Relaxed structures: Ba4LaSn3O12

One point defect at a time was put into Ba4LaSn3O12: O vacancy (next to 1 Sn); Ba vacancy; Ar interstitial. The perfect cell has 40 atoms. Its lattice was held, and the atoms relaxed.

Ba4LaSn3O12 (Im-3m), relaxed in PBEsol (our DFT code):
{"group": "Im-3m", "cell": {"a": 8.503}, "sites": [["Ba", "8c", 0.25, 0.25, 0.25], ["La", "2a", 0, 0, 0], ["O", "12d", 0, 0.25, 0.5], ["O", "12e", 0, 0, 0.2676], ["Sn", "6b", 0, 0, 0.5]]}

Ba4LaSn3O12 (Im-3m), relaxed in vdW-DF (SIESTA):
{"group": "Im-3m", "cell": {"a": 8.753}, "sites": [["Ba", "8c", 0.25, 0.25, 0.25], ["La", "2a", 0, 0, 0], ["O", "12d", 0, 0.25, 0.5], ["O", "12e", 0, 0, 0.2665], ["Sn", "6b", 0, 0, 0.5]]}

A neutral O vacancy (next to 1 Sn) in Ba4LaSn3O12 (Im-3m), 40-atom cell, relaxed in PBEsol (our DFT code):
{"group": "P4mm", "cell": {"a": 8.503, "c": 8.503}, "sites": [["Ba", "4d", 0.2557, 0.2557, 0.2372], ["Ba", "4d", 0.2598, 0.2598, 0.7472], ["La", "1a", 0, 0, 0.9902], ["La", "1b", 0.5, 0.5, 0.4945], ["O", "1a", 0, 0, 0.2534], ["O", "1b", 0.5, 0.5, 0.2305], ["O", "1b", 0.5, 0.5, 0.7646], ["O", "2c", 0, 0.5, 0.2521], ["O", "2c", 0, 0.5, 0.75], ["O", "4e", 0, 0.2382, 0.5335], ["O", "4e", 0, 0.2646, 0.9925], ["O", "4f", 0.2318, 0.5, 0.4978], ["O", "4f", 0.2502, 0.5, 0.0027], ["Sn", "1a", 0, 0, 0.4864], ["Sn", "1b", 0.5, 0.5, 0.9981], ["Sn", "2c", 0, 0.5, 0.5042], ["Sn", "2c", 0, 0.5, 0.9972]]}

A neutral Ba vacancy in Ba4LaSn3O12 (Im-3m), 40-atom cell, relaxed in PBEsol (our DFT code):
{"group": "R-3m", "cell": {"a": 12.025, "c": 14.727}, "sites": [["Ba", "3a", 0, 0, 0], ["Ba", "9d", 0, 0.5, 0.5], ["Ba", "9e", 0, 0.5, 0], ["La", "6c", 0, 0, 0.26], ["O", "18f", 0, 0.2434, 0], ["O", "18g", 0, 0.263, 0.5], ["O", "18h", 0.0875, 0.1751, 0.1628], ["O", "18h", 0.0966, 0.1933, 0.6696], ["Sn", "18h", 0.0006, 0.5003, 0.7532]]}

A neutral Ba vacancy in Ba4LaSn3O12 (Im-3m), 40-atom cell, relaxed in vdW-DF (SIESTA):
{"group": "R-3m", "cell": {"a": 12.379, "c": 15.161}, "sites": [["Ba", "3a", 0, 0, 0], ["Ba", "9d", 0, 0.5, 0.5], ["Ba", "9e", 0, 0.5, 0], ["La", "6c", 0, 0, 0.2599], ["O", "18f", 0, 0.2431, 0], ["O", "18g", 0, 0.2655, 0.5], ["O", "18h", 0.0874, 0.1747, 0.1629], ["O", "18h", 0.096, 0.192, 0.6694], ["Sn", "18h", 0.0002, 0.5001, 0.2468]]}

A neutral Ar interstitial in Ba4LaSn3O12 (Im-3m), 40-atom cell, relaxed in PBEsol (our DFT code):
{"group": "Amm2", "cell": {"a": 8.503, "b": 12.025, "c": 12.025}, "sites": [["Ar", "2b", 0.5, 0, 0.7446], ["Ba", "4c", 0.1859, 0, 0.7469], ["Ba", "4c", 0.253, 0, 0.2547], ["Ba", "8f", 0.2474, 0.2488, 0.9992], ["La", "2a", 0, 0, 0.0062], ["La", "2b", 0.5, 0, 0.5068], ["O", "4c", 0.2331, 0, 0.5055], ["O", "4c", 0.2677, 0, 0.9859], ["O", "4d", 0, 0.1247, 0.3759], ["O", "4d", 0, 0.1254, 0.6259], ["O", "4d", 0, 0.1329, 0.8655], ["O", "4d", 0, 0.1341, 0.1336], ["O", "4e", 0.5, 0.1093, 0.1339], ["O", "4e", 0.5, 0.1181, 0.3591], ["O", "4e", 0.5, 0.1516, 0.8964], ["O", "4e", 0.5, 0.171, 0.6078], ["O", "8f", 0.2509, 0.2495, 0.2528], ["Sn", "2a", 0, 0, 0.4952], ["Sn", "2b", 0.5, 0, 0.9974], ["Sn", "4d", 0, 0.2458, 0.2524], ["Sn", "4e", 0.5, 0.2446, 0.2524]]}
